Computed properties of GeTiO2Se (Pmm2)

GeTiO2Se was built from PbTiO2Se (Pmm2; itself made from PbTiO3 by substitution) by replacing Pb by Ge.

PBEsol: plane-wave DFT (Quantum ESPRESSO), gave the structure
HSEsol: hybrid DFT (VASP), at the PBEsol geometry
revTPSS: meta-GGA DFT (VASP), relaxed for itself
vdW-DF-cx: plane-wave DFT (VASP), relaxed for itself

Computing times, on virtual CPUs of a shared server
Method | k-points | One run
PBEsol (Quantum ESPRESSO) | 5×7×5 | 2.6 min on 1 CPU
vdW-DF-cx (VASP) | 5×7×5 | not given
revTPSS (VASP) | 5×7×5 | not given
HSEsol (VASP) | 3×4×3 | not given
One run is the wall time to compute the 5-atom cell from scratch, at fixed geometry with those k-points, plus any analysis of its bands, orbitals and charges, which differs between methods.

The cell's proportions changed by 22% as it relaxed. A machine-learned potential finds that this structure, once disturbed, distorts and gains at least 161 meV per atom.

data_GeTiO2Se
_symmetry_space_group_name_H-M 'Pmm2'
_symmetry_Int_Tables_number 25
_cell_length_a 3.769
_cell_length_b 5.206
_cell_length_c 3.961
_cell_angle_alpha 90
_cell_angle_beta 90
_cell_angle_gamma 90
loop_
_atom_site_label
_atom_site_fract_x
_atom_site_fract_y
_atom_site_fract_z
O1 0 0.5 0.532
O2 0.5 0.5 0.0091
Ti1 0.5 0.5 0.4472
Se1 0.5 0 0.4458
Ge1 0 0 0.8757

Ti has 4 O at 1.74 to 2.23 and 2 Se at 2.60 Å.

Property | Method and value
Band gap (eV) | PBEsol gives 0.29, HSEsol gives 0.62, revTPSS gives 0.40, vdW-DF-cx gives 0.40
Formation energy (eV/atom) | PBEsol gives −1.550
Volume per atom (Å³) | PBEsol gives 15.55, revTPSS gives 15.51, vdW-DF-cx gives 15.69

Local-orbital PBE in the program CP2K has no result, as it relaxes the crystal to another structure. The machine-learned potential SevenNet-0 has no result, as it relaxes the crystal to another structure.